Crystal record: Hg3Bi (Fm-3m)

Hg3Bi was modelled from Li3Bi (Fm-3m) by replacing Li by Hg.

How was it computed?
The geometry is from PBEsol (VASP, 520 eV cutoff) under symmetry constraints. Single-point runs followed with r2SCAN (GPAW). Values from the machine-learned potential PET-OMat-S and LDA (GPAW) follow a separate relaxation.

Computing times, on virtual CPUs of a shared server
Method | k-points | One run
PBEsol (VASP) | 9×9×9 | not given
LDA (GPAW) | 9×9×9 | 86 s on 2 CPUs
r2SCAN (GPAW) | 9×9×9 | 1.7 min on 4 CPUs
PET-OMat-S | n/a | under 1 s on 1 CPU
One run is the wall time to compute the 4-atom cell from scratch, at fixed geometry with those k-points, plus any analysis of its bands, orbitals and charges, which differs between methods.

A machine-learned potential finds that this structure, once disturbed, distorts and gains at least 56 meV per atom. The density of states is a broadened average over interpolated bands, and can be 20% or more from the value at the Fermi level itself. The Fermi velocity is from interpolated bands, which at times puts it 10 to 20% too low.

What does the calculation predict?
Formation energy (eV/atom): PBEsol gives 0.063, PET-OMat-S gives 0.132
Volume per atom (Å³): PBEsol gives 25.00, PET-OMat-S gives 27.58, LDA gives 24.07
Density of states at E_F (states/eV per atom): PBEsol gives 0.48, r2SCAN gives 0.42, LDA gives 0.45
Highest phonon at Γ (cm⁻¹): PBEsol gives 60, PET-OMat-S gives 46
Mean Fermi velocity (10⁵ m/s): PBEsol gives 8.0, r2SCAN gives 8.8, LDA gives 8.3

It has no band gap in PBEsol, and the states at the Fermi level are mainly Bi p and Hg s. With 12×12×12 k-points in place of 9×9×9, PBEsol gives a density of states at E_F of 0.54 states/eV per atom.

What is known of its stability?
At 0 K, PBEsol finds it unstable against strain. In PBEsol it is unstable against its elements.

Where are the atoms?
The crystal is cubic (Fm-3m). Its primitive cell in POSCAR format:
Hg3Bi
1.0
0 3.6841 3.6841
3.6841 0 3.6841
3.6841 3.6841 0
Hg Bi
3 1
Direct
0.75 0.75 0.75
0.5 0.5 0.5
0.25 0.25 0.25
0 0 0